Relaxed structures: Hf3Mo2C2N3

Hydrostatic pressure was applied to Hf3Mo2C2N3. The atoms and the lattice relaxed at each pressure.

Hf3Mo2C2N3 (R3m), relaxed in r2SCAN:
{"group": "R3m", "cell": {"a": 3.23, "c": 38.078}, "sites": [["C", "3a", 0, 0, 0.0977], ["C", "3a", 0, 0, 0.8981], ["Hf", "3a", 0, 0, 0.003], ["Hf", "3a", 0, 0, 0.1984], ["Hf", "3a", 0, 0, 0.5995], ["Mo", "3a", 0, 0, 0.4096], ["Mo", "3a", 0, 0, 0.7953], ["N", "3a", 0, 0, 0.303], ["N", "3a", 0, 0, 0.4959], ["N", "3a", 0, 0, 0.6995]]}

Hf3Mo2C2N3 (R3m), relaxed in HSE06:
{"group": "R3m", "cell": {"a": 3.223, "c": 37.917}, "sites": [["C", "3a", 0, 0, 0.102], ["C", "3a", 0, 0, 0.9027], ["Hf", "3a", 0, 0, 0.4005], ["Hf", "3a", 0, 0, 0.8021], ["Hf", "3a", 0, 0, 0.9966], ["Mo", "3a", 0, 0, 0.2047], ["Mo", "3a", 0, 0, 0.59], ["N", "3a", 0, 0, 0.3001], ["N", "3a", 0, 0, 0.5044], ["N", "3a", 0, 0, 0.6968]]}

Hf3Mo2C2N3 (R3m), at 2.5 GPa, relaxed in r2SCAN:
{"group": "R3m", "cell": {"a": 3.221, "c": 37.924}, "sites": [["C", "3a", 0, 0, 0.1019], ["C", "3a", 0, 0, 0.9022], ["Hf", "3a", 0, 0, 0.4004], ["Hf", "3a", 0, 0, 0.8016], ["Hf", "3a", 0, 0, 0.997], ["Mo", "3a", 0, 0, 0.2048], ["Mo", "3a", 0, 0, 0.5907], ["N", "3a", 0, 0, 0.3002], ["N", "3a", 0, 0, 0.5041], ["N", "3a", 0, 0, 0.697]]}

Hf3Mo2C2N3 (R3m), at 2.5 GPa, relaxed in PBEsol:
{"group": "R3m", "cell": {"a": 3.184, "c": 37.566}, "sites": [["C", "3a", 0, 0, 0.1017], ["C", "3a", 0, 0, 0.9009], ["Hf", "3a", 0, 0, 0.4], ["Hf", "3a", 0, 0, 0.8022], ["Hf", "3a", 0, 0, 0.9969], ["Mo", "3a", 0, 0, 0.2049], ["Mo", "3a", 0, 0, 0.5944], ["N", "3a", 0, 0, 0.2974], ["N", "3a", 0, 0, 0.5047], ["N", "3a", 0, 0, 0.6969]]}

Hf3Mo2C2N3 (R3m), at 2.5 GPa, relaxed in HSE06:
{"group": "R3m", "cell": {"a": 3.214, "c": 37.762}, "sites": [["C", "3a", 0, 0, 0.102], ["C", "3a", 0, 0, 0.9026], ["Hf", "3a", 0, 0, 0.4004], ["Hf", "3a", 0, 0, 0.8021], ["Hf", "3a", 0, 0, 0.9967], ["Mo", "3a", 0, 0, 0.2049], ["Mo", "3a", 0, 0, 0.5903], ["N", "3a", 0, 0, 0.2998], ["N", "3a", 0, 0, 0.5044], ["N", "3a", 0, 0, 0.6968]]}

Hf3Mo2C2N3 (R3m), at 5 GPa, relaxed in r2SCAN:
{"group": "R3m", "cell": {"a": 3.212, "c": 37.775}, "sites": [["C", "3a", 0, 0, 0.1019], ["C", "3a", 0, 0, 0.9021], ["Hf", "3a", 0, 0, 0.4004], ["Hf", "3a", 0, 0, 0.8017], ["Hf", "3a", 0, 0, 0.9971], ["Mo", "3a", 0, 0, 0.2049], ["Mo", "3a", 0, 0, 0.591], ["N", "3a", 0, 0, 0.2999], ["N", "3a", 0, 0, 0.5042], ["N", "3a", 0, 0, 0.6969]]}

Hf3Mo2C2N3 (R3m), at 5 GPa, relaxed in PBEsol:
{"group": "R3m", "cell": {"a": 3.174, "c": 37.449}, "sites": [["C", "3a", 0, 0, 0.0993], ["C", "3a", 0, 0, 0.8983], ["Hf", "3a", 0, 0, 0.0032], ["Hf", "3a", 0, 0, 0.1977], ["Hf", "3a", 0, 0, 0.6], ["Mo", "3a", 0, 0, 0.405], ["Mo", "3a", 0, 0, 0.7953], ["N", "3a", 0, 0, 0.3031], ["N", "3a", 0, 0, 0.4953], ["N", "3a", 0, 0, 0.7028]]}

Hf3Mo2C2N3 (R3m), at 5 GPa, relaxed in HSE06:
{"group": "R3m", "cell": {"a": 3.205, "c": 37.627}, "sites": [["C", "3a", 0, 0, 0.0975], ["C", "3a", 0, 0, 0.898], ["Hf", "3a", 0, 0, 0.0033], ["Hf", "3a", 0, 0, 0.1979], ["Hf", "3a", 0, 0, 0.5997], ["Mo", "3a", 0, 0, 0.4094], ["Mo", "3a", 0, 0, 0.7951], ["N", "3a", 0, 0, 0.3033], ["N", "3a", 0, 0, 0.4955], ["N", "3a", 0, 0, 0.7004]]}

Hf3Mo2C2N3 (R3m), at 7.5 GPa, relaxed in r2SCAN:
{"group": "R3m", "cell": {"a": 3.203, "c": 37.636}, "sites": [["C", "3a", 0, 0, 0.0979], ["C", "3a", 0, 0, 0.8981], ["Hf", "3a", 0, 0, 0.0029], ["Hf", "3a", 0, 0, 0.1983], ["Hf", "3a", 0, 0, 0.5997], ["Mo", "3a", 0, 0, 0.4087], ["Mo", "3a", 0, 0, 0.795], ["N", "3a", 0, 0, 0.3031], ["N", "3a", 0, 0, 0.4958], ["N", "3a", 0, 0, 0.7003]]}

Hf3Mo2C2N3 (R3m), at 7.5 GPa, relaxed in PBEsol:
{"group": "R3m", "cell": {"a": 3.163, "c": 37.365}, "sites": [["C", "3a", 0, 0, 0.1017], ["C", "3a", 0, 0, 0.9007], ["Hf", "3a", 0, 0, 0.4], ["Hf", "3a", 0, 0, 0.8024], ["Hf", "3a", 0, 0, 0.9967], ["Mo", "3a", 0, 0, 0.2045], ["Mo", "3a", 0, 0, 0.5954], ["N", "3a", 0, 0, 0.2971], ["N", "3a", 0, 0, 0.5046], ["N", "3a", 0, 0, 0.697]]}

Hf3Mo2C2N3 (R3m), at 7.5 GPa, relaxed in HSE06:
{"group": "R3m", "cell": {"a": 3.197, "c": 37.493}, "sites": [["C", "3a", 0, 0, 0.102], ["C", "3a", 0, 0, 0.9024], ["Hf", "3a", 0, 0, 0.4003], ["Hf", "3a", 0, 0, 0.8021], ["Hf", "3a", 0, 0, 0.9967], ["Mo", "3a", 0, 0, 0.205], ["Mo", "3a", 0, 0, 0.5908], ["N", "3a", 0, 0, 0.2994], ["N", "3a", 0, 0, 0.5045], ["N", "3a", 0, 0, 0.6967]]}
